Relaxed structures: Ga7PAs5Sb

One point defect at a time was put into Ga7PAs5Sb: As vacancy (site 2 of 5); Ga-on-As antisite (site 3 of 5). The perfect cell has 42 atoms. Its lattice was held, and the atoms relaxed.

Ga7PAs5Sb (Cm), relaxed in r2SCAN:
{"group": "Cm", "cell": {"a": 13.36, "b": 4.035, "c": 12.09, "beta": 95.7}, "sites": [["As", "2a", 0.0355, 0, 0.3998], ["As", "2a", 0.1081, 0.5, 0.6826], ["As", "2a", 0.1811, 0, 0.9591], ["As", "2a", 0.2481, 0.5, 0.2544], ["As", "2a", 0.3206, 0, 0.5374], ["Ga", "2a", 0.0006, 0, 0.9807], ["Ga", "2a", 0.0736, 0.5, 0.296], ["Ga", "2a", 0.1428, 0, 0.5763], ["Ga", "2a", 0.2226, 0.5, 0.8557], ["Ga", "2a", 0.2753, 0, 0.1443], ["Ga", "2a", 0.3567, 0.5, 0.4315], ["Ga", "2a", 0.428, 0, 0.7152], ["P", "2a", 0.3933, 0.5, 0.8133], ["Sb", "2a", 0.4637, 0, 0.1039]]}

Ga7PAs5Sb (Cm), relaxed in PBEsol:
{"group": "Cm", "cell": {"a": 13.332, "b": 4.029, "c": 12.063, "beta": 95.69}, "sites": [["As", "2a", 0.0354, 0, 0.3998], ["As", "2a", 0.1081, 0.5, 0.6829], ["As", "2a", 0.1812, 0, 0.959], ["As", "2a", 0.2483, 0.5, 0.2543], ["As", "2a", 0.3205, 0, 0.5375], ["Ga", "2a", 0.0005, 0, 0.9803], ["Ga", "2a", 0.0735, 0.5, 0.2959], ["Ga", "2a", 0.1427, 0, 0.5765], ["Ga", "2a", 0.2229, 0.5, 0.8559], ["Ga", "2a", 0.2752, 0, 0.1443], ["Ga", "2a", 0.3566, 0.5, 0.4316], ["Ga", "2a", 0.428, 0, 0.7153], ["P", "2a", 0.3933, 0.5, 0.813], ["Sb", "2a", 0.4637, 0, 0.1037]]}

Ga7PAs5Sb (Cm), relaxed in r2SCAN+D3(BJ)-ATM:
{"group": "Cm", "cell": {"a": 13.31, "b": 4.019, "c": 12.045, "beta": 95.7}, "sites": [["As", "2a", 0.0355, 0, 0.3999], ["As", "2a", 0.1081, 0.5, 0.6827], ["As", "2a", 0.1812, 0, 0.9591], ["As", "2a", 0.2481, 0.5, 0.2544], ["As", "2a", 0.3205, 0, 0.5374], ["Ga", "2a", 0.0007, 0, 0.9805], ["Ga", "2a", 0.0735, 0.5, 0.296], ["Ga", "2a", 0.1428, 0, 0.5764], ["Ga", "2a", 0.2227, 0.5, 0.8558], ["Ga", "2a", 0.2752, 0, 0.1443], ["Ga", "2a", 0.3566, 0.5, 0.4314], ["Ga", "2a", 0.428, 0, 0.7151], ["P", "2a", 0.3933, 0.5, 0.8131], ["Sb", "2a", 0.4637, 0, 0.1039]]}

A neutral As vacancy (site 2 of 5) in Ga7PAs5Sb (Cm), 42-atom cell, relaxed in r2SCAN:
41
Lattice="-6.6802 -6.0528 -0.0039 -6.6802 6.0528 -0.0039 1.2075 0 -12.0297" pbc="T T T"
Ga -5.501 -2.005 -11.806
Ga 1.156 0 -11.791
Ga -5.501 2.005 -11.806
As -7.94 -2.026 -11.528
As -1.284 0 -11.527
As -7.94 2.026 -11.528
Ga -8.651 0 -10.314
Ga -1.922 -2.017 -10.239
Ga -1.922 2.017 -10.239
P -4.284 -2.066 -9.754
P -10.986 0 -9.779
P -4.284 2.066 -9.754
Ga -5.035 0 -8.93
Ga -4.941 -4.096 -8.526
Ga -4.941 4.096 -8.526
As -7.331 0 -8.205
As -7.418 -4.14 -8.092
As -7.418 4.14 -8.092
Ga -7.869 -2.035 -6.922
Ga -7.869 2.035 -6.922
Ga -1.784 0 -6.631
As -10.292 -1.997 -6.461
As -10.292 1.997 -6.461
Ga -4.007 -1.854 -5.371
Ga -4.007 1.854 -5.371
Ga -10.974 0 -5.19
As -6.518 -1.979 -4.867
As -6.518 1.979 -4.867
As -0.052 0 -4.8
Ga -7.231 -3.995 -3.567
Ga -7.27 0 -3.624
Ga -7.231 3.995 -3.567
As -2.955 -2.024 -3.105
As -9.672 0 -3.081
As -2.955 2.024 -3.105
Ga -10.159 -2.026 -1.755
Ga -3.446 0 -1.771
Ga -10.159 2.026 -1.755
Sb -6.042 0 -1.279
Sb -6.04 -4.035 -1.237
Sb -6.04 4.035 -1.237

A neutral As vacancy (site 2 of 5) in Ga7PAs5Sb (Cm), 42-atom cell, relaxed in PBEsol:
41
Lattice="-6.6662 -6.0433 -0.0047 -6.6662 6.0433 -0.0047 1.2036 0 -12.0033" pbc="T T T"
Ga -5.486 -1.993 -11.769
Ga 1.147 0 -11.759
Ga -5.486 1.993 -11.769
As -7.923 -2.025 -11.505
As -1.291 0 -11.502
As -7.923 2.025 -11.505
Ga -8.636 0 -10.297
Ga -1.922 -2.016 -10.212
Ga -1.922 2.016 -10.212
P -10.963 0 -9.755
P -4.275 -2.069 -9.722
P -4.275 2.069 -9.722
Ga -5 0 -8.869
Ga -4.934 -4.093 -8.505
Ga -4.934 4.093 -8.505
As -7.315 0 -8.191
As -7.41 -4.147 -8.064
As -7.41 4.147 -8.064
Ga -7.853 -2.032 -6.909
Ga -7.853 2.032 -6.909
Ga -1.822 0 -6.611
As -10.272 -2 -6.443
As -10.272 2 -6.443
Ga -3.988 -1.815 -5.391
Ga -3.988 1.815 -5.391
Ga -10.961 0 -5.182
As -6.491 -1.972 -4.863
As -6.491 1.972 -4.863
As -0.065 0 -4.795
Ga -7.211 -3.982 -3.562
Ga -7.257 0 -3.622
Ga -7.211 3.982 -3.562
As -2.952 -2.021 -3.117
As -9.658 0 -3.077
As -2.952 2.021 -3.117
Ga -10.139 -2.027 -1.757
Ga -3.427 0 -1.777
Ga -10.139 2.027 -1.757
Sb -6.024 0 -1.281
Sb -6.03 -4.026 -1.23
Sb -6.03 4.026 -1.23

A neutral As vacancy (site 2 of 5) in Ga7PAs5Sb (Cm), 42-atom cell, relaxed in r2SCAN+D3(BJ)-ATM:
41
Lattice="-6.6549 -6.0291 -0.004 -6.6549 6.0291 -0.004 1.2029 0 -11.9844" pbc="T T T"
Ga -5.479 -1.995 -11.757
Ga -5.479 1.995 -11.757
Ga 1.148 0 -11.745
As -7.909 -2.019 -11.485
As -1.283 0 -11.484
As -7.909 2.019 -11.485
Ga -8.619 0 -10.277
Ga -1.915 -2.01 -10.198
Ga -1.915 2.01 -10.198
P -4.268 -2.06 -9.71
P -10.945 0 -9.741
P -4.268 2.06 -9.71
Ga -5.008 0 -8.882
Ga -4.927 -4.082 -8.49
Ga -4.927 4.082 -8.49
As -7.301 0 -8.176
As -7.396 -4.132 -8.056
As -7.396 4.132 -8.056
Ga -7.838 -2.027 -6.898
Ga -7.838 2.027 -6.898
Ga -1.816 0 -6.595
As -10.252 -1.989 -6.435
As -10.252 1.989 -6.435
Ga -3.983 -1.837 -5.362
Ga -3.983 1.837 -5.362
Ga -10.938 0 -5.171
As -6.484 -1.969 -4.854
As -6.484 1.969 -4.854
As -0.06 0 -4.789
Ga -7.198 -3.977 -3.556
Ga -7.241 0 -3.613
Ga -7.198 3.977 -3.556
As -2.941 -2.017 -3.1
As -9.635 0 -3.072
As -2.941 2.017 -3.1
Ga -10.119 -2.019 -1.751
Ga -3.428 0 -1.769
Ga -10.119 2.019 -1.751
Sb -6.016 0 -1.276
Sb -6.017 -4.018 -1.232
Sb -6.017 4.018 -1.232

A neutral Ga-on-As antisite (site 3 of 5) in Ga7PAs5Sb (Cm), 42-atom cell, relaxed in r2SCAN:
42
Lattice="-6.6802 -6.0528 -0.0039 -6.6802 6.0528 -0.0039 1.2075 0 -12.0297" pbc="T T T"
Ga -5.519 -2.008 -11.777
Ga 1.173 0 -11.779
Ga -5.519 2.008 -11.777
As -7.953 -2.013 -11.552
As -7.953 2.013 -11.552
As -1.262 0 -11.536
Ga -1.939 -2.017 -10.29
Ga -8.621 0 -10.291
Ga -1.939 2.017 -10.29
P -4.27 -2.02 -9.778
P -10.946 0 -9.787
P -4.27 2.02 -9.778
Ga -4.842 -4.042 -8.588
Ga -4.868 0 -8.603
Ga -4.842 4.042 -8.588
As -7.288 -4.051 -8.22
As -7.303 0 -8.216
As -7.288 4.051 -8.22
Ga -7.872 -2.037 -6.951
Ga -7.872 2.037 -6.951
Ga -1.216 0 -6.885
As -10.274 -2.015 -6.472
As -3.647 0 -6.476
As -10.274 2.015 -6.472
Ga -4.242 -2.028 -5.206
Ga -10.947 0 -5.197
Ga -4.242 2.028 -5.206
As -6.669 -2.031 -4.813
Ga 0.063 0 -4.813
As -6.669 2.031 -4.813
Ga -7.35 -4.061 -3.584
Ga -7.281 0 -3.561
Ga -7.35 4.061 -3.584
As -3.037 -2.035 -3.053
As -9.651 0 -3.08
As -3.037 2.035 -3.053
Ga -10.204 -1.992 -1.752
Ga -10.204 1.992 -1.752
Ga -3.483 0 -1.745
Sb -6.098 -4.035 -1.278
Sb -6.047 0 -1.257
Sb -6.098 4.035 -1.278

A neutral Ga-on-As antisite (site 3 of 5) in Ga7PAs5Sb (Cm), 42-atom cell, relaxed in PBEsol:
42
Lattice="-6.6662 -6.0433 -0.0047 -6.6662 6.0433 -0.0047 1.2036 0 -12.0033" pbc="T T T"
Ga -5.508 -2.005 -11.745
Ga 1.171 0 -11.748
Ga -5.508 2.005 -11.745
As -7.94 -2.01 -11.529
As -1.261 0 -11.509
As -7.94 2.01 -11.529
Ga -1.939 -2.015 -10.269
Ga -8.607 0 -10.272
Ga -1.939 2.015 -10.269
P -4.262 -2.017 -9.751
P -10.923 0 -9.763
P -4.262 2.017 -9.751
Ga -4.831 -4.037 -8.57
Ga -4.86 0 -8.587
Ga -4.831 4.037 -8.57
As -7.272 -4.048 -8.205
As -7.289 0 -8.202
As -7.272 4.048 -8.205
Ga -7.852 -2.035 -6.939
Ga -1.214 0 -6.869
Ga -7.852 2.035 -6.939
As -10.25 -2.01 -6.458
As -3.64 0 -6.462
As -10.25 2.01 -6.458
Ga -4.235 -2.025 -5.197
Ga -10.922 0 -5.188
Ga -4.235 2.025 -5.197
As -6.655 -2.03 -4.8
Ga 0.065 0 -4.803
As -6.655 2.03 -4.8
Ga -7.338 -4.061 -3.584
Ga -7.261 0 -3.552
Ga -7.338 4.061 -3.584
As -9.631 0 -3.077
As -3.036 -2.035 -3.046
As -3.036 2.035 -3.046
Ga -10.186 -1.986 -1.75
Ga -10.186 1.986 -1.75
Ga -3.47 0 -1.742
Sb -6.092 -4.028 -1.28
Sb -6.03 0 -1.253
Sb -6.092 4.028 -1.28

A neutral Ga-on-As antisite (site 3 of 5) in Ga7PAs5Sb (Cm), 42-atom cell, relaxed in r2SCAN+D3(BJ)-ATM:
42
Lattice="-6.6549 -6.0291 -0.004 -6.6549 6.0291 -0.004 1.2029 0 -11.9844" pbc="T T T"
Ga -5.498 -2.001 -11.73
Ga 1.168 0 -11.733
Ga -5.498 2.001 -11.73
As -7.925 -2.006 -11.509
As -1.259 0 -11.492
As -7.925 2.006 -11.509
Ga -1.933 -2.01 -10.252
Ga -8.589 0 -10.254
Ga -1.933 2.01 -10.252
P -4.254 -2.012 -9.738
P -10.904 0 -9.749
P -4.254 2.012 -9.738
Ga -4.824 -4.027 -8.554
Ga -4.85 0 -8.571
Ga -4.824 4.027 -8.554
As -7.26 -4.036 -8.19
As -7.276 0 -8.187
As -7.26 4.036 -8.19
Ga -7.841 -2.029 -6.927
Ga -1.213 0 -6.859
Ga -7.841 2.029 -6.927
As -3.634 0 -6.451
As -10.235 -2.006 -6.446
As -10.235 2.006 -6.446
Ga -4.226 -2.02 -5.187
Ga -10.905 0 -5.175
Ga -4.226 2.02 -5.187
As -6.643 -2.023 -4.795
Ga 0.062 0 -4.796
As -6.643 2.023 -4.795
Ga -7.322 -4.046 -3.574
Ga -7.322 4.046 -3.574
Ga -7.251 0 -3.548
As -9.614 0 -3.068
As -3.026 -2.028 -3.042
As -3.026 2.028 -3.042
Ga -10.165 -1.984 -1.746
Ga -3.468 0 -1.739
Ga -10.165 1.984 -1.746
Sb -6.076 -4.019 -1.276
Sb -6.023 0 -1.251
Sb -6.076 4.019 -1.276
